Crystal record: Fe3CoPdPt (P2/m)

This crystal was built from Fe3CoPd2 (P2/m; itself made from FePd by substitution) by making a 1 + 1 superlattice of Pd and Pt (010) planes (on the ordered crystal's own axes).

We optimised the atoms and lattice with plane-wave PBEsol in VASP, keeping the symmetry. We then ran r2SCAN (VASP) and vdW-DF2 (VASP) on the result. For comparison we relaxed it with the machine-learned potential PET-OMat-S.

Computing times, on virtual CPUs of a shared AMD EPYC server
Method | k-points | One run
PBEsol (VASP) | 8×6×5 | not given
vdW-DF2 (VASP) | 8×6×5 | not given
r2SCAN (VASP) | 8×6×5 | not given
PET-OMat-S | n/a | under 1 s on 1 CPU
PBEsol+DMFT (w2dynamics) | 8×6×6 | 21 min on 16 CPUs
One run is the wall time to compute the 12-atom cell from scratch, at fixed geometry with those k-points, plus any analysis of its bands, orbitals and charges, which differs between methods. DMFT's k-points and times are for primitive cells, which can have fewer atoms, and one run covers its bands and all the iterations of its loop.

vdW-DF2 is the second nonlocal van der Waals functional, made for molecules. The density of states is a broadened average over interpolated bands, and can be 20% or more from the value at the Fermi level itself. The spins were started parallel, and another order may lie lower.

The crystal is monoclinic (P2/m). Its primitive cell in extended XYZ format, in Å:
12
Lattice="-0.5302 4.3445 0 0 0 5.4096 6.3973 -0.0055 0" pbc="T T T"
Fe 0 0 5.408
Fe 0 0 2.706
Fe 4.354 1.3 0.002
Fe 4.354 1.3 2.703
Fe 1.513 3.039 0.002
Fe 1.513 3.039 2.703
Co -0.265 2.172 1.352
Co -0.265 2.172 4.057
Pt 3.747 3.419 1.352
Pt 2.12 0.92 1.352
Pd 3.738 3.417 4.057
Pd 2.129 0.922 4.057

Property | Method and value
Formation energy (eV/atom) | PBEsol gives −0.056, PET-OMat-S gives −0.088
Spin moment per atom (μB) | PBEsol gives 1.78, r2SCAN gives 1.90, vdW-DF2 gives 1.73
Volume per atom (Å³) | PBEsol gives 12.53, PET-OMat-S gives 13.14
Bulk modulus (GPa) | PET-OMat-S gives 185
Density of states within 0.4 eV of E_F (states/eV per atom) | PBEsol gives 0.73, r2SCAN gives 0.50, vdW-DF2 gives 0.82

It has no band gap in PBEsol. The force field EAM has no result, as it relaxes the crystal to another structure. Dynamical mean-field theory (PBEsol+DMFT in w2dynamics; U = 7.3 eV and J = 0.88 eV on Co d; U = 6.6 eV and J = 0.82 eV on Fe d; U = 5.1 eV and J = 0.7 eV on Pd d) describes the paramagnet at 600 K. Such results depend on U and J. The paramagnet is a bad metal, in which d electrons of Fe scatter too strongly to form quasiparticles, so it has no mass enhancement. It has unscreened d moments of up to 2.5 μB.

At 0 K, PET-OMat-S finds no imaginary vibration in a supercell of 24 atoms.